BaPd5 (F-43m)

BaPd5 was derived from SrAg5 (F-43m) by replacing Ag by Pd, then replacing Sr by Ba.

PBEsol: plane-wave DFT (VASP), gave the structure
HSE06: hybrid DFT (our DFT code), at the PBEsol geometry
PET-OMat-S: machine-learned potential, relaxed for itself
r2SCAN: meta-GGA DFT (our DFT code), relaxed for itself

Computing times, on virtual CPUs of a shared AMD EPYC server
Method | k-points | One run
PBEsol (VASP) | 9×9×9 | not given
r2SCAN (our DFT code) | 9×9×9 | 30 s on 1 CPU
mBEEF (VASP) | 9×9×9 | not given
HSE06 (our DFT code) | 7×7×7 | 67 s on 6 CPUs
PET-OMat-S | n/a | under 1 s on 1 CPU
One run is the wall time to compute the 6-atom cell from scratch, at fixed geometry with those k-points, plus any analysis of its bands, orbitals and charges, which differs between methods.

A machine-learned potential finds that this structure, once disturbed, distorts and gains at least 19 meV per atom. HSE06 tends to make a metal's bands too wide and its moments too large, so a GGA is often nearer to measurement. The density of states is a broadened average over interpolated bands, and can be 20% or more from the value at the Fermi level itself.

Formation energy (eV/atom): PBEsol gives −0.147, PET-OMat-S gives −0.175, r2SCAN gives −0.203
Volume per atom (Å³): PBEsol gives 18.15, PET-OMat-S gives 19.51, r2SCAN gives 18.85
Density of states at E_F (states/eV per atom): PBEsol gives 0.76, HSE06 gives 0.62, r2SCAN gives 0.72
Highest phonon at Γ (cm⁻¹): PET-OMat-S gives 229, r2SCAN gives 248

It has no band gap in PBEsol, and the states at the Fermi level are mainly Pd d. It has none in HSE06 either.

A sample of this composition has been made, with a cell that fits P6/mmm (quoted by Rajasekharan et al., 2009).

At 0 K, PET-OMat-S finds it unstable against strain.

data_BaPd5
_symmetry_space_group_name_H-M 'F-43m'
_symmetry_Int_Tables_number 216
_cell_length_a 7.58
_cell_length_b 7.58
_cell_length_c 7.58
_cell_angle_alpha 90
_cell_angle_beta 90
_cell_angle_gamma 90
loop_
_atom_site_label
_atom_site_fract_x
_atom_site_fract_y
_atom_site_fract_z
Ba1 0 0 0
Pd1 0.25 0.25 0.25
Pd2 0.1241 0.1241 0.6241